Tetragonal TiSn3Si4S16 from first principles

This crystal was modelled from GeSiS4 (P-4m2; itself made from GeS2 by substitution) by replacing Ge by Sn, then replacing 25% of the Sn by Ti in an ordered pattern.

The geometry is from PBE+D3(BJ) (420 eV cutoff) under symmetry constraints. Single-point runs followed with the hybrid PBE0. Values from the machine-learned potential PET-MAD-S 1.6+D3(BJ) follow a separate relaxation.

Computing times, on virtual CPUs of a shared Intel Xeon (Granite Rapids) server
Method | k-points | One run
PBE+D3(BJ) | 3×3×3 | 1.9 min on 1 CPU
PBE0 | 2×2×2 | 4.6 min on 2 CPUs
PET-MAD-S 1.6+D3(BJ) | n/a | under 1 s on 1 CPU
One run is the wall time to compute the 24-atom cell from scratch, at fixed geometry with those k-points, plus any analysis of its bands, orbitals and charges, which differs between methods.

A machine-learned potential finds that this structure, once disturbed, distorts and gains at least 72 meV per atom. The formation energy's elemental references include the S8 molecule.

Method | Band gap (eV) | Formation energy (eV/atom) | Volume per atom (Å³) | Harmonic-mean electron mass (m_e)
PBE+D3(BJ) | 0.51 | −0.601 | 22.56 | 0.692
PBE0 | 2.28 | n/a | n/a | n/a
PET-MAD-S 1.6+D3(BJ) | n/a | −0.702 | 23.05 | n/a

In PBE+D3(BJ) the gap is direct in this ordered cell; the valence edge is mainly S p; the conduction edge is mainly Ti d.

At 0 K, PBE+D3(BJ) finds it unstable, with imaginary vibration at the zone centre (down to 26i cm⁻¹).

{"space_group": "I-4m2 (No. 119)", "abc_angstrom": [7.013, 7.013, 22.021], "angles": [90, 90, 90], "sites": [["Si", "8h", 0.2496, 0.2504, 0.25], ["S", "8i", 0.244, 0, 0.424], ["S", "8i", 0, 0.2419, 0.0677], ["S", "8i", 0.2495, 0, 0.1905], ["S", "8i", 0, 0.251, 0.3096], ["Ti", "2a", 0, 0, 0], ["Sn", "4f", 0.5, 0, 0.0046], ["Sn", "2b", 0, 0, 0.5]]}